Relaxed structures: TiCu

Shear strain was applied to TiCu between [110] and [001]. The strain is the decrease of the right angle between them, in hundredths of a radian. Only the atoms relaxed in the strained cells.

TiCu (P4/nmm), relaxed in r2SCAN (our DFT code):
{"group": "P4/nmm", "origin": 2, "cell": {"a": 3.101, "c": 5.865}, "sites": [["Cu", "2c", 0.25, 0.25, 0.3909], ["Ti", "2c", 0.25, 0.25, 0.8542]]}

TiCu (P4/nmm), relaxed in SOGGA (VASP):
{"group": "P4/nmm", "origin": 2, "cell": {"a": 3.069, "c": 5.836}, "sites": [["Cu", "2c", 0.25, 0.25, 0.3908], ["Ti", "2c", 0.25, 0.25, 0.8551]]}

TiCu (P4/nmm), relaxed in HSE06 (our DFT code):
{"group": "P4/nmm", "origin": 2, "cell": {"a": 3.107, "c": 5.902}, "sites": [["Cu", "2c", 0.25, 0.25, 0.3905], ["Ti", "2c", 0.25, 0.25, 0.8571]]}

TiCu (P4/nmm), relaxed in HSE12s (our DFT code):
{"group": "P4/nmm", "origin": 2, "cell": {"a": 3.105, "c": 5.928}, "sites": [["Cu", "2c", 0.25, 0.25, 0.391], ["Ti", "2c", 0.25, 0.25, 0.8576]]}

TiCu (P4/nmm), +0.75% shear strain between [110] and [001], relaxed in r2SCAN (our DFT code):
{"group": "C2/m", "cell": {"a": 4.386, "b": 4.386, "c": 5.865, "beta": 90.43}, "sites": [["Cu", "4i", 0.2496, 0, 0.6091], ["Ti", "4i", 0.2494, 0.5, 0.8542]]}

TiCu (P4/nmm), +0.75% shear strain between [110] and [001], relaxed in PBEsol (our DFT code):
{"group": "C2/m", "cell": {"a": 4.353, "b": 4.353, "c": 5.835, "beta": 90.43}, "sites": [["Cu", "4i", 0.2497, 0, 0.6096], ["Ti", "4i", 0.2495, 0.5, 0.8549]]}

TiCu (P4/nmm), +0.75% shear strain between [110] and [001], relaxed in SOGGA (VASP):
{"group": "C2/m", "cell": {"a": 4.34, "b": 4.34, "c": 5.836, "beta": 90.43}, "sites": [["Cu", "4i", 0.2497, 0, 0.6092], ["Ti", "4i", 0.2495, 0.5, 0.8551]]}

TiCu (P4/nmm), +0.75% shear strain between [110] and [001], relaxed in HSE06 (our DFT code):
{"group": "C2/m", "cell": {"a": 4.394, "b": 4.394, "c": 5.903, "beta": 90.43}, "sites": [["Cu", "4i", 0.2496, 0, 0.6096], ["Ti", "4i", 0.2493, 0.5, 0.8571]]}

TiCu (P4/nmm), +0.75% shear strain between [110] and [001], relaxed in HSE12s (our DFT code):
{"group": "C2/m", "cell": {"a": 4.391, "b": 4.39, "c": 5.928, "beta": 90.43}, "sites": [["Cu", "4i", 0.2496, 0, 0.609], ["Ti", "4i", 0.2492, 0.5, 0.8576]]}

TiCu (P4/nmm), +1.5% shear strain between [110] and [001], relaxed in r2SCAN (our DFT code):
{"group": "C2/m", "cell": {"a": 4.386, "b": 4.386, "c": 5.865, "beta": 90.86}, "sites": [["Cu", "4i", 0.2493, 0, 0.6091], ["Ti", "4i", 0.2489, 0.5, 0.8542]]}

TiCu (P4/nmm), +1.5% shear strain between [110] and [001], relaxed in PBEsol (our DFT code):
{"group": "C2/m", "cell": {"a": 4.353, "b": 4.353, "c": 5.835, "beta": 90.86}, "sites": [["Cu", "4i", 0.2494, 0, 0.6096], ["Ti", "4i", 0.2491, 0.5, 0.8549]]}

TiCu (P4/nmm), +1.5% shear strain between [110] and [001], relaxed in SOGGA (VASP):
{"group": "C2/m", "cell": {"a": 4.34, "b": 4.34, "c": 5.836, "beta": 90.86}, "sites": [["Cu", "4i", 0.2494, 0, 0.6092], ["Ti", "4i", 0.2491, 0.5, 0.8551]]}

TiCu (P4/nmm), +1.5% shear strain between [110] and [001], relaxed in HSE06 (our DFT code):
{"group": "C2/m", "cell": {"a": 4.395, "b": 4.394, "c": 5.903, "beta": 90.86}, "sites": [["Cu", "4i", 0.2492, 0, 0.6096], ["Ti", "4i", 0.2486, 0.5, 0.857]]}

TiCu (P4/nmm), +1.5% shear strain between [110] and [001], relaxed in HSE12s (our DFT code):
{"group": "C2/m", "cell": {"a": 4.391, "b": 4.39, "c": 5.929, "beta": 90.86}, "sites": [["Cu", "4i", 0.2492, 0, 0.6091], ["Ti", "4i", 0.2485, 0.5, 0.8576]]}

TiCu (P4/nmm), +2.25% shear strain between [110] and [001], relaxed in r2SCAN (our DFT code):
{"group": "C2/m", "cell": {"a": 4.386, "b": 4.386, "c": 5.865, "beta": 91.29}, "sites": [["Cu", "4i", 0.2489, 0, 0.6091], ["Ti", "4i", 0.2483, 0.5, 0.8542]]}

TiCu (P4/nmm), +2.25% shear strain between [110] and [001], relaxed in PBEsol (our DFT code):
{"group": "C2/m", "cell": {"a": 4.353, "b": 4.353, "c": 5.835, "beta": 91.29}, "sites": [["Cu", "4i", 0.2491, 0, 0.6096], ["Ti", "4i", 0.2486, 0.5, 0.8549]]}

TiCu (P4/nmm), +2.25% shear strain between [110] and [001], relaxed in SOGGA (VASP):
{"group": "C2/m", "cell": {"a": 4.34, "b": 4.34, "c": 5.836, "beta": 91.29}, "sites": [["Cu", "4i", 0.2491, 0, 0.6092], ["Ti", "4i", 0.2486, 0.5, 0.8551]]}

TiCu (P4/nmm), +2.25% shear strain between [110] and [001], relaxed in HSE06 (our DFT code):
{"group": "C2/m", "cell": {"a": 4.395, "b": 4.394, "c": 5.903, "beta": 91.29}, "sites": [["Cu", "4i", 0.2489, 0, 0.6096], ["Ti", "4i", 0.2478, 0.5, 0.857]]}

TiCu (P4/nmm), +2.25% shear strain between [110] and [001], relaxed in HSE12s (our DFT code):
{"group": "C2/m", "cell": {"a": 4.391, "b": 4.39, "c": 5.929, "beta": 91.29}, "sites": [["Cu", "4i", 0.2487, 0, 0.6091], ["Ti", "4i", 0.2477, 0.5, 0.8576]]}
